Computed properties of Mg3Zn2CdTe6 (Cm)

Mg3Zn2CdTe6 was derived from MgCdTe2 (R3m; itself made from CdTe by substitution) by replacing 66.7% of the Cd by Zn in an ordered pattern.

The geometry is from PBEsol (VASP, 450 eV cutoff) under symmetry constraints. Single-point runs followed with GLLB-SC (GPAW). Values from the machine-learned potential PET-OMat-S follow a separate relaxation.

Computing times, on virtual CPUs of a shared Intel Xeon server
Method | k-points | One run
PBEsol (VASP) | 3×4×4 | not given
GLLB-SC (GPAW) | 3×4×4 | 4 min on 2 CPUs
PET-OMat-S | n/a | under 1 s on 1 CPU
One run is the wall time to compute the 12-atom cell from scratch, at fixed geometry with those k-points, plus any analysis of its bands, orbitals and charges, which differs between methods.

Spin-orbit coupling is left out of the properties listed below, though the crystal holds Te.

{"space_group": "Cm (No. 8)", "abc_angstrom": [7.729, 13.395, 7.764], "angles": [90, 109.34, 90], "sites": [["Mg", "2a", 0.8342, 0, 0.5005], ["Mg", "4b", 0.3326, 0.1699, 0.5011], ["Zn", "4b", 0.3339, 0.3338, 0], ["Cd", "2a", 0.3336, 0, 0.9989], ["Te", "2a", 0.9456, 0, 0.8814], ["Te", "4b", 0.4691, 0.1753, 0.8825], ["Te", "4b", 0.4539, 0.3344, 0.3602], ["Te", "2a", 0.4578, 0, 0.3815]]}

At 0 K, PBEsol finds no imaginary vibration at the zone centre.

Band gap (eV): PBEsol gives 1.31, GLLB-SC gives 2.35
Formation energy (eV/atom): PBEsol gives −0.594, PET-OMat-S gives −0.667
Volume per atom (Å³): PBEsol gives 31.60, PET-OMat-S gives 33.10
Mean static permittivity: PBEsol gives 9.8
Bulk modulus (GPa): PBEsol gives 41, PET-OMat-S gives 36

In PBEsol the gap is direct in this ordered cell; the valence edge is mainly Te p; the conduction edge is mainly Te s and Zn s.